Relaxed structures: Co3Sn3Si

Biaxial strain was applied to Co3Sn3Si in the (001) plane. Positive strain is tensile. Indices refer to the conventional cell of the ordered crystal (Cm). The atoms and the rest of the lattice relaxed, so that the only stress is the imposed one.

Co3Sn3Si (Cm), relaxed in LDA (CP2K):
{"group": "Cm", "cell": {"a": 12.069, "b": 3.728, "c": 5.338, "beta": 111.27}, "sites": [["Co", "2a", 0.2392, 0, 0.3372], ["Co", "2a", 0.2773, 0.5, 0.6816], ["Co", "2a", 0.4901, 0.5, 0.9611], ["Si", "2a", 0.3962, 0, 0.7243], ["Sn", "2a", 0.0879, 0.5, 0.2772], ["Sn", "2a", 0.16, 0, 0.8095], ["Sn", "2a", 0.3493, 0.5, 0.2092]]}

Co3Sn3Si (Cm), -1% biaxial strain in the (001) plane, relaxed in r2SCAN (VASP):
{"group": "Cm", "cell": {"a": 12.059, "b": 3.76, "c": 5.468, "beta": 111.21}, "sites": [["Co", "2a", 0.2406, 0, 0.3395], ["Co", "2a", 0.2765, 0.5, 0.6799], ["Co", "2a", 0.4906, 0.5, 0.963], ["Si", "2a", 0.3959, 0, 0.7267], ["Sn", "2a", 0.0876, 0.5, 0.2752], ["Sn", "2a", 0.1607, 0, 0.8102], ["Sn", "2a", 0.3482, 0.5, 0.2056]]}

Co3Sn3Si (Cm), -1% biaxial strain in the (001) plane, relaxed in PBEsol (VASP):
{"group": "Cm", "cell": {"a": 12.02, "b": 3.762, "c": 5.335, "beta": 110.52}, "sites": [["Co", "2a", 0.237, 0, 0.338], ["Co", "2a", 0.2787, 0.5, 0.6796], ["Co", "2a", 0.4904, 0.5, 0.9603], ["Si", "2a", 0.398, 0, 0.7232], ["Sn", "2a", 0.0853, 0.5, 0.278], ["Sn", "2a", 0.1616, 0, 0.8082], ["Sn", "2a", 0.3491, 0.5, 0.2128]]}

Co3Sn3Si (Cm), -1% biaxial strain in the (001) plane, relaxed in LDA (CP2K):
{"group": "Cm", "cell": {"a": 11.951, "b": 3.691, "c": 5.428, "beta": 111.6}, "sites": [["Co", "2a", 0.241, 0, 0.3373], ["Co", "2a", 0.2758, 0.5, 0.6818], ["Co", "2a", 0.4904, 0.5, 0.9623], ["Si", "2a", 0.3969, 0, 0.724], ["Sn", "2a", 0.0875, 0.5, 0.2787], ["Sn", "2a", 0.1592, 0, 0.8109], ["Sn", "2a", 0.3493, 0.5, 0.2048]]}

Co3Sn3Si (Cm), +1% biaxial strain in the (001) plane, relaxed in r2SCAN (VASP):
{"group": "Cm", "cell": {"a": 12.3, "b": 3.836, "c": 5.311, "beta": 110.85}, "sites": [["Co", "2a", 0.2374, 0, 0.339], ["Co", "2a", 0.2792, 0.5, 0.6803], ["Co", "2a", 0.49, 0.5, 0.9613], ["Si", "2a", 0.3944, 0, 0.727], ["Sn", "2a", 0.0887, 0.5, 0.2714], ["Sn", "2a", 0.1621, 0, 0.8073], ["Sn", "2a", 0.3483, 0.5, 0.2138]]}

Co3Sn3Si (Cm), +1% biaxial strain in the (001) plane, relaxed in PBEsol (VASP):
{"group": "Cm", "cell": {"a": 12.262, "b": 3.838, "c": 5.194, "beta": 110.41}, "sites": [["Co", "2a", 0.2345, 0, 0.3381], ["Co", "2a", 0.2807, 0.5, 0.6817], ["Co", "2a", 0.4895, 0.5, 0.9565], ["Si", "2a", 0.3959, 0, 0.7243], ["Sn", "2a", 0.087, 0.5, 0.2726], ["Sn", "2a", 0.1625, 0, 0.8047], ["Sn", "2a", 0.35, 0.5, 0.2222]]}

Co3Sn3Si (Cm), +1% biaxial strain in the (001) plane, relaxed in LDA (CP2K):
{"group": "Cm", "cell": {"a": 12.188, "b": 3.765, "c": 5.256, "beta": 111.06}, "sites": [["Co", "2a", 0.2376, 0, 0.3373], ["Co", "2a", 0.2786, 0.5, 0.6818], ["Co", "2a", 0.4897, 0.5, 0.9595], ["Si", "2a", 0.3955, 0, 0.7247], ["Sn", "2a", 0.0884, 0.5, 0.2752], ["Sn", "2a", 0.1607, 0, 0.8076], ["Sn", "2a", 0.3495, 0.5, 0.214]]}

Co3Sn3Si (Cm), +2% biaxial strain in the (001) plane, relaxed in r2SCAN (VASP):
{"group": "Cm", "cell": {"a": 12.422, "b": 3.874, "c": 5.242, "beta": 110.84}, "sites": [["Co", "2a", 0.236, 0, 0.3389], ["Co", "2a", 0.2802, 0.5, 0.6814], ["Co", "2a", 0.4895, 0.5, 0.9597], ["Si", "2a", 0.3935, 0, 0.7274], ["Sn", "2a", 0.0895, 0.5, 0.2686], ["Sn", "2a", 0.1625, 0, 0.8052], ["Sn", "2a", 0.3487, 0.5, 0.2188]]}

Co3Sn3Si (Cm), +2% biaxial strain in the (001) plane, relaxed in PBEsol (VASP):
{"group": "Cm", "cell": {"a": 12.384, "b": 3.876, "c": 5.127, "beta": 110.54}, "sites": [["Co", "2a", 0.2333, 0, 0.3381], ["Co", "2a", 0.2814, 0.5, 0.6838], ["Co", "2a", 0.4889, 0.5, 0.953], ["Si", "2a", 0.3946, 0, 0.7252], ["Sn", "2a", 0.088, 0.5, 0.2687], ["Sn", "2a", 0.1628, 0, 0.8023], ["Sn", "2a", 0.351, 0.5, 0.2289]]}

Co3Sn3Si (Cm), +2% biaxial strain in the (001) plane, relaxed in LDA (CP2K):
{"group": "Cm", "cell": {"a": 12.308, "b": 3.803, "c": 5.181, "beta": 110.99}, "sites": [["Co", "2a", 0.2362, 0, 0.3374], ["Co", "2a", 0.2798, 0.5, 0.6828], ["Co", "2a", 0.4892, 0.5, 0.957], ["Si", "2a", 0.3946, 0, 0.7253], ["Sn", "2a", 0.0891, 0.5, 0.2724], ["Sn", "2a", 0.1612, 0, 0.8054], ["Sn", "2a", 0.3501, 0.5, 0.2196]]}

Co3Sn3Si (Cm), +2% biaxial strain in the (001) plane, other dimensions held, relaxed in r2SCAN (VASP):
{"group": "Cm", "cell": {"a": 12.423, "b": 3.874, "c": 5.399, "beta": 111.35}, "sites": [["Co", "2a", 0.2391, 0, 0.3395], ["Co", "2a", 0.2785, 0.5, 0.6809], ["Co", "2a", 0.4897, 0.5, 0.963], ["Si", "2a", 0.3925, 0, 0.7295], ["Sn", "2a", 0.0909, 0.5, 0.2683], ["Sn", "2a", 0.1617, 0, 0.808], ["Sn", "2a", 0.3477, 0.5, 0.2109]]}

Co3Sn3Si (Cm), +2% biaxial strain in the (001) plane, other dimensions held, relaxed in PBEsol (VASP):
{"group": "Cm", "cell": {"a": 12.384, "b": 3.876, "c": 5.275, "beta": 110.79}, "sites": [["Co", "2a", 0.2362, 0, 0.3388], ["Co", "2a", 0.28, 0.5, 0.6817], ["Co", "2a", 0.4891, 0.5, 0.9582], ["Si", "2a", 0.394, 0, 0.7278], ["Sn", "2a", 0.0893, 0.5, 0.2686], ["Sn", "2a", 0.162, 0, 0.8052], ["Sn", "2a", 0.3494, 0.5, 0.2197]]}

Co3Sn3Si (Cm), +2% biaxial strain in the (001) plane, other dimensions held, relaxed in LDA (CP2K):
{"group": "Cm", "cell": {"a": 12.31, "b": 3.803, "c": 5.35, "beta": 111.63}, "sites": [["Co", "2a", 0.2396, 0, 0.3375], ["Co", "2a", 0.2777, 0.5, 0.6827], ["Co", "2a", 0.4893, 0.5, 0.9609], ["Si", "2a", 0.3935, 0, 0.7279], ["Sn", "2a", 0.0908, 0.5, 0.2715], ["Sn", "2a", 0.16, 0, 0.8082], ["Sn", "2a", 0.3491, 0.5, 0.2113]]}
